Crystal record: Ir2Co2RhAl5 (C2/m)

This crystal was built from Ir2Co2PtAl5 (C2/m; itself made from IrAl by substitution) by replacing Pt by Rh.

The geometry is from PBEsol (GPAW, 650 eV cutoff) under symmetry constraints. Values from the machine-learned potential PET-OMat-S follow a separate relaxation.

Computing times, on virtual CPUs of a shared Intel Xeon server
Method | k-points | One run
PBEsol (GPAW) | 9×9×7 | 3.9 min on 8 CPUs
r2SCAN (VASP) | 9×9×7 | not given
PET-OMat-S | n/a | under 1 s on 1 CPU
PBEsol+DMFT (w2dynamics) | 8×8×8 | not given
One run is the wall time to compute the 10-atom cell from scratch, at fixed geometry with those k-points, plus any analysis of its bands, orbitals and charges, which differs between methods. DMFT's k-points and times are for primitive cells, which can have fewer atoms, and one run covers its bands and all the iterations of its loop.

The properties listed below are for a state with no moment on Co. The density of states is a broadened average over interpolated bands, and can be 20% or more from the value at the Fermi level itself.

Method | Formation energy (eV/atom) | Volume per atom (Å³) | Bulk modulus (GPa) | Density of states at E_F (states/eV per atom)
PBEsol | −0.806 | 12.65 | n/a | 0.43
PET-OMat-S | −0.829 | 12.93 | 195 | n/a

It has no band gap in PBEsol. Dynamical mean-field theory (PBEsol+DMFT in w2dynamics; U = 7.3 eV and J = 0.88 eV on Co d; U = 4.5 eV and J = 0.67 eV on Rh d) describes the paramagnet at 600 K. Such results depend on U and J. The paramagnet is a Fermi liquid. It has a mass enhancement of 1.4 and no large unscreened d moment.

At 0 K, PET-OMat-S finds no imaginary vibration in a supercell of 80 atoms.

The crystal is monoclinic, C2/m (No. 12), with a = 12.452 Å, b = 4.148 Å, c = 5.097 Å, β = 106.0°. Its sites are Al 4i (0.3006, 0, 0.192), 4i (0.0956, 0, 0.392), 2b (0, 1/2, 0); Co 4i (0.8995, 0, 0.097); Ir 4i (0.2995, 0, 0.700); Rh 2d (0, 1/2, 1/2).